Relaxed structures: TiRh3

In TiRh3, one Rh atom in 24 was replaced by Pd or Au. All runs used one cell of 32 atoms, in which the atoms and the lattice relaxed.

TiRh3 (Pm-3m), relaxed in HSE12s:
{"group": "Pm-3m", "cell": {"a": 3.792}, "sites": [["Rh", "3c", 0, 0.5, 0.5], ["Ti", "1a", 0, 0, 0]]}

Pd substituting for Rh in TiRh3 (Pm-3m), 1 in 24, relaxed in r2SCAN:
{"group": "P4/mmm", "cell": {"a": 7.654, "c": 7.63}, "sites": [["Pd", "1a", 0, 0, 0], ["Rh", "1b", 0, 0, 0.5], ["Rh", "1c", 0.5, 0.5, 0], ["Rh", "1d", 0.5, 0.5, 0.5], ["Rh", "2e", 0, 0.5, 0.5], ["Rh", "2f", 0, 0.5, 0], ["Rh", "8s", 0, 0.2504, 0.2511], ["Rh", "8t", 0.2502, 0.5, 0.2499], ["Ti", "4j", 0.2531, 0.2531, 0], ["Ti", "4k", 0.2498, 0.2498, 0.5]]}

Pd substituting for Rh in TiRh3 (Pm-3m), 1 in 24, relaxed in PBEsol:
{"group": "P4/mmm", "cell": {"a": 7.611, "c": 7.59}, "sites": [["Pd", "1a", 0, 0, 0], ["Rh", "1b", 0, 0, 0.5], ["Rh", "1c", 0.5, 0.5, 0], ["Rh", "1d", 0.5, 0.5, 0.5], ["Rh", "2e", 0, 0.5, 0.5], ["Rh", "2f", 0, 0.5, 0], ["Rh", "8s", 0, 0.2504, 0.2511], ["Rh", "8t", 0.2502, 0.5, 0.2499], ["Ti", "4j", 0.2528, 0.2528, 0], ["Ti", "4k", 0.2498, 0.2498, 0.5]]}

Pd substituting for Rh in TiRh3 (Pm-3m), 1 in 24, relaxed in r2SCAN+SOC:
{"group": "P4/mmm", "cell": {"a": 7.655, "c": 7.632}, "sites": [["Pd", "1a", 0, 0, 0], ["Rh", "1b", 0, 0, 0.5], ["Rh", "1c", 0.5, 0.5, 0], ["Rh", "1d", 0.5, 0.5, 0.5], ["Rh", "2e", 0, 0.5, 0.5], ["Rh", "2f", 0, 0.5, 0], ["Rh", "8s", 0, 0.2504, 0.2511], ["Rh", "8t", 0.2502, 0.5, 0.2499], ["Ti", "4j", 0.2531, 0.2531, 0], ["Ti", "4k", 0.2498, 0.2498, 0.5]]}

Pd substituting for Rh in TiRh3 (Pm-3m), 1 in 24, relaxed in HSE12s:
{"group": "P4/mmm", "cell": {"a": 7.599, "c": 7.574}, "sites": [["Pd", "1a", 0, 0, 0], ["Rh", "1b", 0, 0, 0.5], ["Rh", "1c", 0.5, 0.5, 0], ["Rh", "1d", 0.5, 0.5, 0.5], ["Rh", "2e", 0, 0.5, 0.5], ["Rh", "2f", 0, 0.5, 0], ["Rh", "8s", 0, 0.2505, 0.2512], ["Rh", "8t", 0.2504, 0.5, 0.2497], ["Ti", "4j", 0.2534, 0.2534, 0], ["Ti", "4k", 0.2495, 0.2495, 0.5]]}

Pd substituting for Rh in TiRh3 (Pm-3m), 1 in 24, relaxed in HSE06:
{"group": "P4/mmm", "cell": {"a": 7.62, "c": 7.594}, "sites": [["Pd", "1a", 0, 0, 0], ["Rh", "1b", 0, 0, 0.5], ["Rh", "1c", 0.5, 0.5, 0], ["Rh", "1d", 0.5, 0.5, 0.5], ["Rh", "2e", 0, 0.5, 0.5], ["Rh", "2f", 0, 0.5, 0], ["Rh", "8s", 0, 0.2505, 0.2512], ["Rh", "8t", 0.2503, 0.5, 0.2497], ["Ti", "4j", 0.2533, 0.2533, 0], ["Ti", "4k", 0.2495, 0.2495, 0.5]]}

Au substituting for Rh in TiRh3 (Pm-3m), 1 in 24, relaxed in r2SCAN:
{"group": "P4/mmm", "cell": {"a": 7.672, "c": 7.632}, "sites": [["Au", "1a", 0, 0, 0], ["Rh", "1b", 0, 0, 0.5], ["Rh", "1c", 0.5, 0.5, 0], ["Rh", "1d", 0.5, 0.5, 0.5], ["Rh", "2e", 0, 0.5, 0.5], ["Rh", "2f", 0, 0.5, 0], ["Rh", "8s", 0, 0.2516, 0.2526], ["Rh", "8t", 0.2503, 0.5, 0.2501], ["Ti", "4j", 0.2563, 0.2563, 0], ["Ti", "4k", 0.2496, 0.2496, 0.5]]}

Au substituting for Rh in TiRh3 (Pm-3m), 1 in 24, relaxed in PBEsol:
{"group": "P4/mmm", "cell": {"a": 7.628, "c": 7.592}, "sites": [["Au", "1a", 0, 0, 0], ["Rh", "1b", 0, 0, 0.5], ["Rh", "1c", 0.5, 0.5, 0], ["Rh", "1d", 0.5, 0.5, 0.5], ["Rh", "2e", 0, 0.5, 0.5], ["Rh", "2f", 0, 0.5, 0], ["Rh", "8s", 0, 0.2516, 0.2525], ["Rh", "8t", 0.2503, 0.5, 0.2501], ["Ti", "4j", 0.256, 0.256, 0], ["Ti", "4k", 0.2497, 0.2497, 0.5]]}

Au substituting for Rh in TiRh3 (Pm-3m), 1 in 24, relaxed in r2SCAN+SOC:
{"group": "P4/mmm", "cell": {"a": 7.672, "c": 7.632}, "sites": [["Au", "1a", 0, 0, 0], ["Rh", "1b", 0, 0, 0.5], ["Rh", "1c", 0.5, 0.5, 0], ["Rh", "1d", 0.5, 0.5, 0.5], ["Rh", "2e", 0, 0.5, 0.5], ["Rh", "2f", 0, 0.5, 0], ["Rh", "8s", 0, 0.2515, 0.2524], ["Rh", "8t", 0.2503, 0.5, 0.2501], ["Ti", "4j", 0.2562, 0.2562, 0], ["Ti", "4k", 0.2496, 0.2496, 0.5]]}

Au substituting for Rh in TiRh3 (Pm-3m), 1 in 24, relaxed in HSE12s:
{"group": "P4/mmm", "cell": {"a": 7.618, "c": 7.574}, "sites": [["Au", "1a", 0, 0, 0], ["Rh", "1b", 0, 0, 0.5], ["Rh", "1c", 0.5, 0.5, 0], ["Rh", "1d", 0.5, 0.5, 0.5], ["Rh", "2e", 0, 0.5, 0.5], ["Rh", "2f", 0, 0.5, 0], ["Rh", "8s", 0, 0.2515, 0.2528], ["Rh", "8t", 0.2504, 0.5, 0.2498], ["Ti", "4j", 0.2569, 0.2569, 0], ["Ti", "4k", 0.2494, 0.2494, 0.5]]}

Au substituting for Rh in TiRh3 (Pm-3m), 1 in 24, relaxed in HSE06:
{"group": "P4/mmm", "cell": {"a": 7.638, "c": 7.594}, "sites": [["Au", "1a", 0, 0, 0], ["Rh", "1b", 0, 0, 0.5], ["Rh", "1c", 0.5, 0.5, 0], ["Rh", "1d", 0.5, 0.5, 0.5], ["Rh", "2e", 0, 0.5, 0.5], ["Rh", "2f", 0, 0.5, 0], ["Rh", "8s", 0, 0.2515, 0.2527], ["Rh", "8t", 0.2505, 0.5, 0.2498], ["Ti", "4j", 0.2567, 0.2567, 0], ["Ti", "4k", 0.2494, 0.2494, 0.5]]}
